Crystal record: Co2Al3Ga (Pn-3m)

This crystal was built from PdAl2 (Fm-3m) by replacing Pd by Co, then replacing 25% of the Al by Ga in an ordered pattern.

The geometry is from r2SCAN (VASP, 450 eV cutoff) under symmetry constraints. Single-point runs followed with the hybrid HSE06 (VASP). Values from PBEsol (VASP) and the machine-learned potential PET-OMat-S follow a separate relaxation.

Computing times, on virtual CPUs of a shared Intel Xeon server
Method | k-points | One run
r2SCAN (VASP) | 6×6×6 | not given
r2SCAN (GPAW) | 6×6×6 | 2.7 min on 4 CPUs
PBEsol (VASP) | 6×6×6 | not given
SCAN (VASP) | 6×6×6 | not given
HSE06 (VASP) | 6×6×6 | not given
PET-OMat-S | n/a | under 1 s on 1 CPU
PBEsol+DMFT (w2dynamics) | 8×8×8 | not given
One run is the wall time to compute the 12-atom cell from scratch, at fixed geometry with those k-points, plus any analysis of its bands, orbitals and charges, which differs between methods. HSE06 (VASP) takes its exact exchange from every second k-point along each axis. DMFT's k-points and times are for primitive cells, which can have fewer atoms, and one run covers its bands and all the iterations of its loop.

The properties listed below are for a state with no moment on Co. HSE06 tends to make a metal's bands too wide and its moments too large, so a GGA is often nearer to measurement. The density of states is a broadened average over interpolated bands, and can be 20% or more from the value at the Fermi level itself. The k-mesh alone can make changes of about 3% in the density of states, so its trend here is hardly resolved.

The crystal is cubic (Pn-3m). Its primitive cell in fractional coordinates:
a, b, c = 5.602, 5.602, 5.602 Å; α, β, γ = 90°, 90°, 90°
Ga 0.25 0.75 0.75
Ga 0.75 0.25 0.25
Al 0.25 0.25 0.25
Al 0.75 0.75 0.25
Al 0.75 0.25 0.75
Al 0.75 0.75 0.75
Al 0.25 0.25 0.75
Al 0.25 0.75 0.25
Co 0 0 0
Co 0 0.5 0.5
Co 0.5 0 0.5
Co 0.5 0.5 0

Method | Formation energy (eV/atom) | Volume per atom (Å³) | Bulk modulus (GPa) | Density of states within 0.4 eV of E_F (states/eV per atom)
r2SCAN | −0.194 | 14.65 | n/a | 0.59
HSE06 | n/a | n/a | n/a | 0.45
PBEsol | −0.270 | 14.61 | n/a | 0.60
PET-OMat-S | −0.271 | 15.11 | 116 | n/a

It has no band gap in r2SCAN, and the states at the Fermi level are mainly Co d. It has none in HSE06 either. Dynamical mean-field theory (PBEsol+DMFT in w2dynamics; U = 7.3 eV and J = 0.88 eV on Co d) describes the paramagnet at 600 K. Such results depend on U and J. The paramagnet is a Fermi liquid. It has a mass enhancement of 1.3 and no large unscreened d moment.

At 0 K, PET-OMat-S finds no imaginary vibration at the zone centre. Its r2SCAN energy of mixing from CoAl2 and CoGa2 in the Fm-3m structure is −6 meV/atom.